Relaxed structures: Co2B2O5

In Co2B2O5, one Co atom in 8 (site 2 of 2) was replaced by Al or Cr. All runs used one cell of 36 atoms, in which the atoms and the lattice relaxed.

Al substituting for Co (site 2 of 2) in Co2B2O5 (P-1), 1 in 8, spin-polarized, relaxed in HSE06:
36
Lattice="-6.3792 -0.0865 0.0184 -3.0482 -6.1508 -0.0031 -3.3786 -2.3068 8.8773" pbc="T T T"
O -4.076 -2.001 0.429
O -6.778 -1.947 0.376
Co -7.217 -4.018 0.845
Co -3.989 -4.097 0.907
B -3.793 -1.114 1.436
B -6.787 -1.141 1.479
O -7.227 -5.992 1.574
O -3.992 -5.988 1.602
O -8.826 -3.893 2.313
O -5.607 -3.858 2.296
O -3.009 -1.533 2.55
O -6.163 -1.58 2.671
B -2.591 -2.742 3.122
Co -8.803 -5.693 3.223
Co -5.631 -5.703 3.174
B -5.767 -2.83 3.166
O -4.069 -5.547 4.437
O -7.227 -5.642 4.462
O -8.765 -2.87 4.467
O -5.601 -2.928 4.498
Co -7.202 -2.907 5.73
Co -4.015 -2.858 5.664
B -10.196 -5.775 5.761
B -7.099 -5.773 5.789
O -9.872 -7.036 6.261
O -6.647 -7.015 6.271
O -10.181 -4.73 6.648
O -7.38 -4.753 6.668
O -8.824 -2.664 7.333
B -9.08 -7.387 7.39
B -5.921 -7.439 7.41
O -5.653 -2.517 7.352
Al -8.791 -4.447 7.949
Co -5.554 -4.495 8.12
O -8.82 -6.39 8.299
O -5.735 -6.573 8.413

Al substituting for Co (site 2 of 2) in Co2B2O5 (P-1), 1 in 8, spin-polarized, relaxed in PBEsol:
36
Lattice="-6.2515 -0.0941 -0.021 -2.9944 -6.1916 -0.0709 -3.26 -2.253 8.6614" pbc="T T T"
O -6.706 -2.026 0.314
O -3.962 -2.041 0.377
Co -7.004 -4.084 0.758
Co -3.853 -4.143 0.898
O -7.148 -6.029 1.373
O -3.903 -6.035 1.447
B -6.682 -1.194 1.417
B -3.718 -1.109 1.363
O -5.516 -3.914 2.212
O -8.564 -3.826 2.183
O -2.959 -1.479 2.509
O -6.118 -1.64 2.626
Co -8.686 -5.652 2.911
Co -5.55 -5.728 3.039
B -5.661 -2.876 3.091
B -2.488 -2.683 3.063
O -7.176 -5.665 4.212
O -4.013 -5.55 4.209
O -5.418 -2.968 4.422
O -8.51 -2.834 4.37
B -9.952 -5.771 5.488
B -6.945 -5.768 5.531
Co -3.898 -2.798 5.534
Co -7.01 -2.858 5.586
O -9.586 -7.028 5.988
O -6.474 -7.008 6.021
O -9.941 -4.713 6.388
O -7.14 -4.728 6.435
B -8.852 -7.382 7.162
B -5.746 -7.408 7.175
O -8.612 -2.619 7.183
O -5.52 -2.496 7.238
Al -8.56 -4.432 7.698
Co -5.41 -4.456 7.815
O -5.507 -6.478 8.132
O -8.572 -6.37 8.061

Cr substituting for Co (site 2 of 2) in Co2B2O5 (P-1), 1 in 8, spin-polarized, relaxed in HSE06:
36
Lattice="-6.3842 -0.0792 0.0139 -3.0428 -6.1837 -0.0061 -3.3731 -2.3157 8.9315" pbc="T T T"
O -6.866 -1.981 0.429
O -4.047 -2.023 0.486
Co -7.227 -4.059 0.864
Co -3.976 -4.116 0.923
B -6.806 -1.149 1.512
B -3.767 -1.12 1.475
O -7.198 -6.027 1.594
O -3.956 -6.014 1.624
O -8.816 -3.898 2.334
O -5.604 -3.871 2.308
O -2.983 -1.535 2.587
O -6.159 -1.588 2.688
Co -8.791 -5.717 3.229
Co -5.615 -5.719 3.188
B -5.762 -2.842 3.18
B -2.578 -2.755 3.152
O -4.054 -5.6 4.443
O -7.217 -5.679 4.465
O -8.768 -2.885 4.494
O -5.591 -2.943 4.511
Co -7.197 -2.9 5.748
Co -4.016 -2.847 5.702
B -10.199 -5.799 5.766
B -7.082 -5.789 5.793
O -9.845 -7.048 6.28
O -6.641 -7.022 6.3
O -10.239 -4.743 6.639
O -7.344 -4.755 6.657
O -8.833 -2.624 7.341
B -9.075 -7.427 7.413
B -5.921 -7.444 7.445
O -5.652 -2.521 7.36
Cr -8.81 -4.486 8
Co -5.584 -4.501 8.157
O -8.829 -6.469 8.37
O -5.735 -6.6 8.467

Cr substituting for Co (site 2 of 2) in Co2B2O5 (P-1), 1 in 8, spin-polarized, relaxed in PBEsol:
36
Lattice="-6.2226 -0.063 -0.0613 -2.9507 -6.2178 -0.1062 -3.1773 -2.2277 8.6695" pbc="T T T"
O -6.789 -2.004 0.33
O -3.905 -2.021 0.403
Co -6.967 -4.072 0.723
Co -3.814 -4.096 0.831
O -6.974 -6.023 1.356
O -3.813 -6.01 1.415
B -6.664 -1.132 1.395
B -3.642 -1.096 1.391
O -8.503 -3.841 2.159
O -5.443 -3.832 2.157
O -2.896 -1.5 2.53
O -6.039 -1.562 2.583
Co -8.549 -5.669 2.918
Co -5.424 -5.681 2.916
B -5.586 -2.805 3.051
B -2.445 -2.72 3.07
O -7.031 -5.651 4.147
O -3.948 -5.581 4.175
O -8.436 -2.846 4.339
O -5.343 -2.912 4.377
B -9.866 -5.762 5.417
B -6.813 -5.76 5.469
Co -6.942 -2.836 5.56
Co -3.849 -2.792 5.552
O -9.453 -7.007 5.912
O -6.358 -6.995 5.972
O -9.92 -4.702 6.313
O -6.994 -4.714 6.364
B -8.743 -7.39 7.085
B -5.649 -7.395 7.136
O -8.541 -2.548 7.126
O -5.452 -2.478 7.181
Cr -8.489 -4.444 7.68
Co -5.369 -4.441 7.803
O -8.48 -6.417 8.029
O -5.405 -6.481 8.111

Cr substituting for Co (site 2 of 2) in Co2B2O5 (P-1), 1 in 8, spin-polarized, relaxed in r2SCAN:
36
Lattice="-6.3141 -0.0411 -0.0229 -2.9729 -6.1587 -0.0386 -3.2715 -2.2712 8.8934" pbc="T T T"
O -3.977 -1.975 0.444
O -6.838 -1.943 0.388
Co -7.073 -4.037 0.828
Co -3.852 -4.054 0.87
O -7.089 -5.975 1.549
B -6.754 -1.104 1.472
B -3.717 -1.09 1.46
O -3.881 -5.971 1.577
O -8.651 -3.838 2.283
O -5.485 -3.824 2.263
O -2.947 -1.519 2.577
O -6.111 -1.554 2.651
Co -8.65 -5.657 3.147
Co -5.497 -5.664 3.125
B -5.666 -2.799 3.137
B -2.508 -2.736 3.136
O -7.098 -5.608 4.395
O -3.971 -5.557 4.401
O -8.619 -2.819 4.445
O -5.474 -2.892 4.471
B -10.03 -5.725 5.684
B -6.934 -5.726 5.719
Co -7.074 -2.841 5.69
Co -3.928 -2.812 5.675
O -9.628 -6.97 6.183
O -6.478 -6.958 6.221
O -10.102 -4.674 6.573
O -7.172 -4.689 6.599
B -8.887 -7.356 7.339
O -8.682 -2.55 7.279
O -5.538 -2.484 7.325
B -5.751 -7.373 7.369
Cr -8.657 -4.42 7.937
Co -5.488 -4.422 8.081
O -8.64 -6.401 8.294
O -5.522 -6.501 8.362
